Orthorhombic MnCoPt2Ni4 from first principles

This crystal was built from MnFePt2Ni4 (Pmm2; itself made from Ni3Fe by substitution) by replacing Fe by Co.

How was it computed?
The geometry is from PBE (VASP, 500 eV cutoff) under symmetry constraints. Single-point runs followed with TPSS (VASP). Values from the machine-learned potential PET-OMat-S follow a separate relaxation.

Computing times, on virtual CPUs of a shared server
Method | k-points | One run
PBE (VASP) | 10×10×5 | 2.3 min on 12 CPUs
TPSS (VASP) | 10×10×5 | 14 min on 12 CPUs
PET-OMat-S | n/a | under 1 s on 1 CPU
One run is the wall time to compute the 8-atom cell from scratch, at fixed geometry with those k-points, plus any analysis of its bands, orbitals and charges, which differs between methods.

The density of states is a broadened average over interpolated bands, and can be 20% or more from the value at the Fermi level itself. The formation energy's elemental references include antiferromagnetic fcc Mn. The spins were started parallel, and another order may lie lower.

Where are the atoms?
The crystal is orthorhombic (Pmm2). Its primitive cell in POSCAR format:
MnCoPt2Ni4
1.0
3.7166 0 0
0 3.6674 0
0 0 7.3499
Mn Co Ni Pt
1 1 4 2
Direct
0 0 0.5092
0 0 0.9891
0.5 0.5 0.9912
0.5 0 0.2351
0 0.5 0.7651
0.5 0 0.7659
0 0.5 0.2338
0.5 0.5 0.5106

What does the calculation predict?
Formation energy (eV/atom): PBE gives −0.134, PET-OMat-S gives −0.134
Spin moment per atom (μB): PBE gives 1.12, TPSS gives 1.14
Volume per atom (Å³): PBE gives 12.52, PET-OMat-S gives 12.44
Bulk modulus (GPa): PET-OMat-S gives 179
Density of states at E_F (states/eV per atom): PBE gives 1.14, TPSS gives 0.98

It has no band gap in PBE, and the states at the Fermi level are mainly Ni d and Co d.

What is known of its stability?
At 0 K, PET-OMat-S finds no imaginary vibration in a supercell of 32 atoms.